Relaxed structures: Ga2S2Se

In Ga2S2Se, a fraction x of the Ga atoms was replaced by Al. Every composition used one cell of 10 atoms with 4 of these sites, and the atoms and the lattice relaxed.

Ga2S2Se (I41md), relaxed in r2SCAN (VASP):
{"group": "I4_1md", "cell": {"a": 6.9, "c": 10.469}, "sites": [["Ga", "8b", 0, 0.229, 0.75], ["S", "8b", 0, 0.2539, 0.968], ["Se", "4a", 0, 0, 0.3637]]}

Ga2S2Se (I41md), relaxed in PBEsol (GPAW):
{"group": "I4_1md", "cell": {"a": 6.873, "c": 10.449}, "sites": [["Ga", "8b", 0, 0.2295, 0.7498], ["S", "8b", 0, 0.2498, 0.9701], ["Se", "4a", 0, 0, 0.36]]}

Ga2S2Se (I41md), relaxed in r2SCAN-L (VASP):
{"group": "I4_1md", "cell": {"a": 6.901, "c": 10.435}, "sites": [["Ga", "8b", 0, 0.2294, 0.75], ["S", "8b", 0, 0.2536, 0.969], ["Se", "4a", 0, 0, 0.3618]]}

AlGa3S4Se2 (Cm), relaxed in PBEsol (GPAW):
{"group": "Cm", "cell": {"a": 12.422, "b": 6.873, "c": 6.839, "beta": 122.98}, "sites": [["Al", "2a", 0.4998, 0.5, 0.2232], ["Ga", "2a", 0.4991, 0.5, 0.7682], ["Ga", "4b", 0.2511, 0.2701, 0.2526], ["S", "2a", 0.278, 0.5, 0.5307], ["S", "2a", 0.2826, 0.5, 0.0332], ["S", "4b", 0.0299, 0.2492, 0.0312], ["Se", "2a", 0.1376, 0, 0.6325], ["Se", "2a", 0.3915, 0, 0.395]]}

AlGa3S4Se2 (Cm), relaxed in r2SCAN-L (VASP):
{"group": "Cm", "cell": {"a": 12.449, "b": 6.901, "c": 6.863, "beta": 123.17}, "sites": [["Al", "2a", 0.4992, 0.5, 0.2219], ["Ga", "2a", 0.4991, 0.5, 0.7687], ["Ga", "4b", 0.251, 0.2701, 0.2524], ["S", "2a", 0.2796, 0.5, 0.5286], ["S", "2a", 0.2835, 0.5, 0.0379], ["S", "4b", 0.0313, 0.2455, 0.0328], ["Se", "2a", 0.1349, 0, 0.6299], ["Se", "2a", 0.3895, 0, 0.393]]}

AlGaS2Se (Cc), relaxed in PBEsol (GPAW):
{"group": "Cc", "cell": {"a": 9.674, "b": 9.669, "c": 7.066, "beta": 132.63}, "sites": [["Al", "4a", 0.2618, 0.4859, 0.4989], ["Ga", "4a", 0.49, 0.2583, 0.5], ["S", "4a", 0.2207, 0.2494, 0.444], ["S", "4a", 0.4656, 0.4998, 0.4346], ["Se", "4a", 0.4867, 0.1203, 0.222]]}

AlGaS2Se (Cc), relaxed in r2SCAN-L (VASP):
{"group": "Cc", "cell": {"a": 9.719, "b": 9.698, "c": 7.094, "beta": 132.84}, "sites": [["Al", "4a", 0.2623, 0.4847, 0.4997], ["Ga", "4a", 0.49, 0.2582, 0.4998], ["S", "4a", 0.221, 0.2505, 0.4406], ["S", "4a", 0.462, 0.4979, 0.4322], ["Se", "4a", 0.4895, 0.12, 0.2274]]}

Al3GaS4Se2 (Cm), relaxed in PBEsol (GPAW):
{"group": "Cm", "cell": {"a": 12.377, "b": 6.815, "c": 6.833, "beta": 123.14}, "sites": [["Al", "2a", 0.4984, 0.5, 0.7746], ["Al", "4b", 0.2506, 0.2253, 0.7488], ["Ga", "2a", 0.4989, 0.5, 0.2315], ["S", "2a", 0.2172, 0, 0.9637], ["S", "2a", 0.2221, 0, 0.4714], ["S", "4b", 0.4694, 0.2493, 0.9685], ["Se", "2a", 0.1142, 0.5, 0.6092], ["Se", "2a", 0.3589, 0.5, 0.3646]]}

Al3GaS4Se2 (Cm), relaxed in r2SCAN-L (VASP):
{"group": "Cm", "cell": {"a": 12.412, "b": 6.833, "c": 6.86, "beta": 123.28}, "sites": [["Al", "2a", 0.4986, 0.5, 0.7763], ["Al", "4b", 0.2507, 0.2244, 0.7481], ["Ga", "2a", 0.4989, 0.5, 0.2316], ["S", "2a", 0.2156, 0, 0.9579], ["S", "2a", 0.2203, 0, 0.4724], ["S", "4b", 0.4678, 0.2528, 0.9672], ["Se", "2a", 0.1173, 0.5, 0.6129], ["Se", "2a", 0.3619, 0.5, 0.368]]}

Al2S2Se (I41md), relaxed in r2SCAN-L (VASP):
{"group": "I4_1md", "cell": {"a": 6.83, "c": 10.346}, "sites": [["Al", "8b", 0, 0.2247, 0.7495], ["S", "8b", 0, 0.254, 0.9677], ["Se", "4a", 0, 0, 0.3656]]}
